Relaxed structures: Na2AgPO4

In Na2AgPO4, every Na atom was replaced by Li or K. Each began in the structure of Na2AgPO4, and the atoms and the lattice relaxed within its symmetry.

Na2AgPO4 (I-42m), relaxed in PBEsol (VASP):
{"group": "I-42m", "cell": {"a": 4.823, "c": 9.357}, "sites": [["Ag", "2a", 0, 0, 0], ["Na", "4d", 0, 0.5, 0.25], ["O", "8i", 0.1841, 0.1841, 0.5985], ["P", "2b", 0, 0, 0.5]]}

Li2AgPO4 (I-42m), relaxed in PBEsol (VASP):
{"group": "I-42m", "cell": {"a": 4.769, "c": 7.592}, "sites": [["Ag", "2a", 0, 0, 0], ["Li", "4d", 0, 0.5, 0.25], ["O", "8i", 0.1856, 0.1856, 0.6219], ["P", "2b", 0, 0, 0.5]]}

K2AgPO4 (I-42m), unstable to distortion according to a learned potential, relaxed in PBEsol (VASP):
{"group": "I-42m", "cell": {"a": 4.898, "c": 10.946}, "sites": [["Ag", "2a", 0, 0, 0], ["K", "4d", 0, 0.5, 0.25], ["O", "8i", 0.1822, 0.1822, 0.5838], ["P", "2b", 0, 0, 0.5]]}
